Relaxed structures: HfZrN2Cl2

In a sheet of HfZrN2Cl2, one Cl atom in 8 (next to 3 Hf and 3 N) was replaced by Se or Te. All runs used one cell of 24 atoms, in which the atoms and the in-plane lattice relaxed.

A sheet of HfZrN2Cl2, relaxed in PBEsol (VASP):
24
Lattice="7.1391 0 0 -3.5696 6.1827 0 0 0 19.2106" pbc="T T F"
Cl 1.785 1.03 6.522
Cl 5.354 1.03 6.522
Cl 0 4.122 6.522
Cl 3.57 4.122 6.522
Hf 0 0 8.302
Hf 3.57 0 8.302
Hf -1.785 3.091 8.302
Hf 1.785 3.091 8.302
N 0 2.061 8.731
N 3.57 2.061 8.731
N -1.785 5.152 8.731
N 1.785 5.152 8.731
N 0 0 10.437
N 3.57 0 10.437
N -1.785 3.091 10.437
N 1.785 3.091 10.437
Zr 0 2.061 10.898
Zr 3.57 2.061 10.898
Zr -1.785 5.152 10.898
Zr 1.785 5.152 10.898
Cl 1.785 1.03 12.691
Cl 5.354 1.03 12.691
Cl 0 4.122 12.691
Cl 3.57 4.122 12.691

Se substituting for Cl (next to 3 Hf and 3 N) in a sheet of HfZrN2Cl2, 1 in 8, spin-polarized, relaxed in PBEsol (VASP):
24
Lattice="7.1412 0 0 -3.5706 6.1845 0 0 0 19.2106" pbc="T T F"
Se 1.785 1.031 6.39
Cl 5.356 1.037 6.525
Cl -0.006 4.12 6.525
Cl 3.576 4.12 6.525
Hf 0.007 0.004 8.294
Hf 3.564 0.004 8.294
Hf -1.785 3.092 8.288
Hf 1.785 3.085 8.294
N -0.013 2.069 8.742
N 3.584 2.069 8.742
N -1.785 5.138 8.742
N 1.785 5.154 8.738
N 0.005 0.003 10.448
N 3.565 0.003 10.448
N -1.785 3.092 10.449
N 1.785 3.086 10.448
Zr 0.001 2.061 10.91
Zr 3.569 2.061 10.91
Zr -1.785 5.155 10.91
Zr 1.785 5.154 10.895
Cl 1.785 1.031 12.707
Cl 5.356 1.034 12.7
Cl -0.002 4.122 12.7
Cl 3.573 4.122 12.7

Te substituting for Cl (next to 3 Hf and 3 N) in a sheet of HfZrN2Cl2, 1 in 8, spin-polarized, relaxed in PBEsol (VASP):
24
Lattice="7.1438 0 0 -3.5719 6.1867 0 0 0 19.2106" pbc="T T F"
Te 1.786 1.031 6.038
Cl 5.358 1.035 6.531
Cl -0.003 4.123 6.531
Cl 3.575 4.123 6.531
Hf -1.786 3.093 8.325
Hf 1.786 3.095 8.322
Hf 0.002 6.186 8.322
Hf 3.57 6.186 8.322
N 0 2.062 8.749
N 3.572 2.062 8.749
N -1.786 5.156 8.749
N 1.786 5.156 8.756
N 0.001 0 10.466
N 3.571 0 10.466
N -1.786 3.093 10.455
N 1.786 3.092 10.466
Zr 0.002 2.061 10.921
Zr 3.57 2.061 10.921
Zr -1.786 5.157 10.921
Zr 1.786 5.156 10.926
Cl 1.786 1.031 12.715
Cl 5.358 1.035 12.714
Cl -0.004 4.122 12.714
Cl 3.576 4.122 12.714
